Relaxed structures: SnPb3S4

Hydrostatic pressure was applied to SnPb3S4. The atoms and the lattice relaxed at each pressure.

SnPb3S4 (Cmmm), relaxed in LDA (SIESTA):
{"group": "Cmmm", "cell": {"a": 8.268, "b": 11.689, "c": 4.132}, "sites": [["Pb", "2d", 0, 0, 0.5], ["Pb", "4e", 0.25, 0.25, 0], ["S", "4g", 0.2443, 0.5, 0], ["S", "4j", 0, 0.2529, 0.5], ["Sn", "2c", 0, 0.5, 0.5]]}

SnPb3S4 (Cmmm), at 2 GPa, relaxed in PBEsol (VASP):
{"group": "Cmmm", "cell": {"a": 8.208, "b": 11.602, "c": 4.102}, "sites": [["Pb", "2d", 0, 0, 0.5], ["Pb", "4e", 0.25, 0.25, 0], ["S", "4g", 0.2438, 0.5, 0], ["S", "4j", 0, 0.2532, 0.5], ["Sn", "2c", 0, 0.5, 0.5]]}

SnPb3S4 (Cmmm), at 2 GPa, relaxed in r2SCAN (VASP):
{"group": "Cmmm", "cell": {"a": 8.288, "b": 11.718, "c": 4.143}, "sites": [["Pb", "2d", 0, 0, 0.5], ["Pb", "4e", 0.25, 0.25, 0], ["S", "4g", 0.2442, 0.5, 0], ["S", "4j", 0, 0.253, 0.5], ["Sn", "2c", 0, 0.5, 0.5]]}

SnPb3S4 (Cmmm), at 2 GPa, relaxed in LDA (SIESTA):
{"group": "Cmmm", "cell": {"a": 8.189, "b": 11.576, "c": 4.092}, "sites": [["Pb", "2d", 0, 0, 0.5], ["Pb", "4e", 0.25, 0.25, 0], ["S", "4g", 0.244, 0.5, 0], ["S", "4j", 0, 0.2531, 0.5], ["Sn", "2c", 0, 0.5, 0.5]]}

SnPb3S4 (Cmmm), at 4 GPa, relaxed in PBEsol (VASP):
{"group": "Cmmm", "cell": {"a": 8.131, "b": 11.494, "c": 4.063}, "sites": [["Pb", "2d", 0, 0, 0.5], ["Pb", "4e", 0.25, 0.25, 0], ["S", "4g", 0.2435, 0.5, 0], ["S", "4j", 0, 0.2534, 0.5], ["Sn", "2c", 0, 0.5, 0.5]]}

SnPb3S4 (Cmmm), at 4 GPa, relaxed in r2SCAN (VASP):
{"group": "Cmmm", "cell": {"a": 8.212, "b": 11.608, "c": 4.103}, "sites": [["Pb", "2d", 0, 0, 0.5], ["Pb", "4e", 0.25, 0.25, 0], ["S", "4g", 0.2438, 0.5, 0], ["S", "4j", 0, 0.2532, 0.5], ["Sn", "2c", 0, 0.5, 0.5]]}

SnPb3S4 (Cmmm), at 4 GPa, relaxed in LDA (SIESTA):
{"group": "Cmmm", "cell": {"a": 8.118, "b": 11.473, "c": 4.055}, "sites": [["Pb", "2d", 0, 0, 0.5], ["Pb", "4e", 0.25, 0.25, 0], ["S", "4g", 0.2438, 0.5, 0], ["S", "4j", 0, 0.2532, 0.5], ["Sn", "2c", 0, 0.5, 0.5]]}

SnPb3S4 (Cmmm), at 6 GPa, relaxed in PBEsol (VASP):
{"group": "Cmmm", "cell": {"a": 8.065, "b": 11.399, "c": 4.03}, "sites": [["Pb", "2d", 0, 0, 0.5], ["Pb", "4e", 0.25, 0.25, 0], ["S", "4g", 0.2432, 0.5, 0], ["S", "4j", 0, 0.2535, 0.5], ["Sn", "2c", 0, 0.5, 0.5]]}

SnPb3S4 (Cmmm), at 6 GPa, relaxed in PBE (Quantum ESPRESSO):
{"group": "Cmmm", "cell": {"a": 8.182, "b": 11.567, "c": 4.089}, "sites": [["Pb", "2d", 0, 0, 0.5], ["Pb", "4e", 0.25, 0.25, 0], ["S", "4g", 0.2439, 0.5, 0], ["S", "4j", 0, 0.2532, 0.5], ["Sn", "2c", 0, 0.5, 0.5]]}

SnPb3S4 (Cmmm), at 6 GPa, relaxed in LDA (SIESTA):
{"group": "Cmmm", "cell": {"a": 8.054, "b": 11.383, "c": 4.024}, "sites": [["Pb", "2d", 0, 0, 0.5], ["Pb", "4e", 0.25, 0.25, 0], ["S", "4g", 0.2435, 0.5, 0], ["S", "4j", 0, 0.2533, 0.5], ["Sn", "2c", 0, 0.5, 0.5]]}
